Relaxed structures: W2Mo2S7Se

Biaxial strain was applied to W2Mo2S7Se in the (0001) plane. Positive strain is tensile. The atoms and the rest of the lattice relaxed, so that the only stress is the imposed one.

W2Mo2S7Se (P3m1), -2% biaxial strain in the (0001) plane, relaxed in PBE+D3(BJ) (VASP):
{"group": "P3m1", "cell": {"a": 3.103, "c": 24.526}, "sites": [["Mo", "1a", 0, 0, 0.3765], ["Mo", "1a", 0, 0, 0.8723], ["S", "1a", 0, 0, 0.1938], ["S", "1a", 0, 0, 0.5595], ["S", "1a", 0, 0, 0.6895], ["S", "1c", "2/3", "1/3", 0.312], ["S", "1c", "2/3", "1/3", 0.4409], ["S", "1c", "2/3", "1/3", 0.8079], ["S", "1c", "2/3", "1/3", 0.9368], ["Se", "1a", 0, 0, 0.0572], ["W", "1c", "2/3", "1/3", 0.1292], ["W", "1c", "2/3", "1/3", 0.6245]]}

W2Mo2S7Se (P3m1), -1% biaxial strain in the (0001) plane, relaxed in PBE+D3(BJ) (VASP):
{"group": "P3m1", "cell": {"a": 3.135, "c": 24.44}, "sites": [["Mo", "1a", 0, 0, 0.3765], ["Mo", "1a", 0, 0, 0.8724], ["S", "1a", 0, 0, 0.1935], ["S", "1a", 0, 0, 0.5598], ["S", "1a", 0, 0, 0.6892], ["S", "1c", "2/3", "1/3", 0.3122], ["S", "1c", "2/3", "1/3", 0.4407], ["S", "1c", "2/3", "1/3", 0.8081], ["S", "1c", "2/3", "1/3", 0.9366], ["Se", "1a", 0, 0, 0.0575], ["W", "1c", "2/3", "1/3", 0.1292], ["W", "1c", "2/3", "1/3", 0.6245]]}

W2Mo2S7Se (P3m1), +1% biaxial strain in the (0001) plane, relaxed in PBE+D3(BJ) (VASP):
{"group": "P3m1", "cell": {"a": 3.198, "c": 24.272}, "sites": [["Mo", "1a", 0, 0, 0.3764], ["Mo", "1a", 0, 0, 0.8724], ["S", "1a", 0, 0, 0.1929], ["S", "1a", 0, 0, 0.5602], ["S", "1a", 0, 0, 0.6887], ["S", "1c", "2/3", "1/3", 0.3126], ["S", "1c", "2/3", "1/3", 0.4402], ["S", "1c", "2/3", "1/3", 0.8086], ["S", "1c", "2/3", "1/3", 0.9362], ["Se", "1a", 0, 0, 0.058], ["W", "1c", "2/3", "1/3", 0.1292], ["W", "1c", "2/3", "1/3", 0.6245]]}

W2Mo2S7Se (P3m1), +2% biaxial strain in the (0001) plane, relaxed in PBE+D3(BJ) (VASP):
{"group": "P3m1", "cell": {"a": 3.23, "c": 24.195}, "sites": [["Mo", "1a", 0, 0, 0.3764], ["Mo", "1a", 0, 0, 0.8724], ["S", "1a", 0, 0, 0.1927], ["S", "1a", 0, 0, 0.5604], ["S", "1a", 0, 0, 0.6884], ["S", "1c", "2/3", "1/3", 0.3128], ["S", "1c", "2/3", "1/3", 0.44], ["S", "1c", "2/3", "1/3", 0.8088], ["S", "1c", "2/3", "1/3", 0.936], ["Se", "1a", 0, 0, 0.0583], ["W", "1c", "2/3", "1/3", 0.1292], ["W", "1c", "2/3", "1/3", 0.6245]]}

W2Mo2S7Se (P3m1), +2% biaxial strain in the (0001) plane, other dimensions held, relaxed in PBE+D3(BJ) (VASP):
{"group": "P3m1", "cell": {"a": 3.23, "c": 24.356}, "sites": [["Mo", "1a", 0, 0, 0.3764], ["Mo", "1a", 0, 0, 0.8725], ["S", "1a", 0, 0, 0.1923], ["S", "1a", 0, 0, 0.5608], ["S", "1a", 0, 0, 0.688], ["S", "1c", "2/3", "1/3", 0.3132], ["S", "1c", "2/3", "1/3", 0.4396], ["S", "1c", "2/3", "1/3", 0.8092], ["S", "1c", "2/3", "1/3", 0.9357], ["Se", "1a", 0, 0, 0.0587], ["W", "1c", "2/3", "1/3", 0.1292], ["W", "1c", "2/3", "1/3", 0.6245]]}
